Relaxed structures: SrH4O3

Biaxial strain was applied to SrH4O3 in the (100) plane. Positive strain is tensile. Indices refer to the conventional cell of the ordered crystal (Pmc21). The atoms and the rest of the lattice relaxed, so that the only stress is the imposed one.

SrH4O3 (Pmc21), -1.6% biaxial strain in the (100) plane, relaxed in PBE+D3(BJ) (VASP):
{"group": "Pmc2_1", "cell": {"a": 3.712, "b": 6.032, "c": 6.523}, "sites": [["H", "2b", 0.5, 0.0282, 0.9087], ["H", "2b", 0.5, 0.2949, 0.3893], ["H", "4c", 0.21, 0.121, 0.1755], ["O", "2a", 0, 0.2137, 0.1235], ["O", "2b", 0.5, 0.0505, 0.7607], ["O", "2b", 0.5, 0.4363, 0.4617], ["Sr", "2a", 0, 0.3668, 0.7456]]}

SrH4O3 (Pmc21), -0.8% biaxial strain in the (100) plane, relaxed in PBE+D3(BJ) (VASP):
{"group": "Pmc2_1", "cell": {"a": 3.692, "b": 6.081, "c": 6.576}, "sites": [["H", "2b", 0.5, 0.0285, 0.906], ["H", "2b", 0.5, 0.2949, 0.3924], ["H", "4c", 0.2104, 0.121, 0.1743], ["O", "2a", 0, 0.2141, 0.1237], ["O", "2b", 0.5, 0.0525, 0.7594], ["O", "2b", 0.5, 0.4359, 0.463], ["Sr", "2a", 0, 0.3681, 0.7473]]}

SrH4O3 (Pmc21), +0.8% biaxial strain in the (100) plane, relaxed in PBE+D3(BJ) (VASP):
{"group": "Pmc2_1", "cell": {"a": 3.657, "b": 6.18, "c": 6.682}, "sites": [["H", "2b", 0.5, 0.0296, 0.9007], ["H", "2b", 0.5, 0.2955, 0.3984], ["H", "4c", 0.211, 0.1207, 0.1721], ["O", "2a", 0, 0.2142, 0.1243], ["O", "2b", 0.5, 0.0568, 0.757], ["O", "2b", 0.5, 0.4355, 0.4656], ["Sr", "2a", 0, 0.3705, 0.7502]]}

SrH4O3 (Pmc21), +1.6% biaxial strain in the (100) plane, relaxed in PBE+D3(BJ) (VASP):
{"group": "Pmc2_1", "cell": {"a": 3.64, "b": 6.229, "c": 6.735}, "sites": [["H", "2b", 0.5, 0.0305, 0.8981], ["H", "2b", 0.5, 0.2961, 0.4012], ["H", "4c", 0.2113, 0.1203, 0.1712], ["O", "2a", 0, 0.2139, 0.1247], ["O", "2b", 0.5, 0.0592, 0.7558], ["O", "2b", 0.5, 0.4357, 0.4667], ["Sr", "2a", 0, 0.3717, 0.7515]]}

SrH4O3 (Pmc21), +1.6% biaxial strain in the (100) plane, other dimensions held, relaxed in PBE+D3(BJ) (VASP):
{"group": "Pmc2_1", "cell": {"a": 3.675, "b": 6.229, "c": 6.735}, "sites": [["H", "2b", 0.5, 0.0302, 0.8975], ["H", "2b", 0.5, 0.2975, 0.4013], ["H", "4c", 0.2101, 0.1201, 0.1713], ["O", "2a", 0, 0.2135, 0.1253], ["O", "2b", 0.5, 0.0589, 0.7551], ["O", "2b", 0.5, 0.4372, 0.4668], ["Sr", "2a", 0, 0.3713, 0.7517]]}
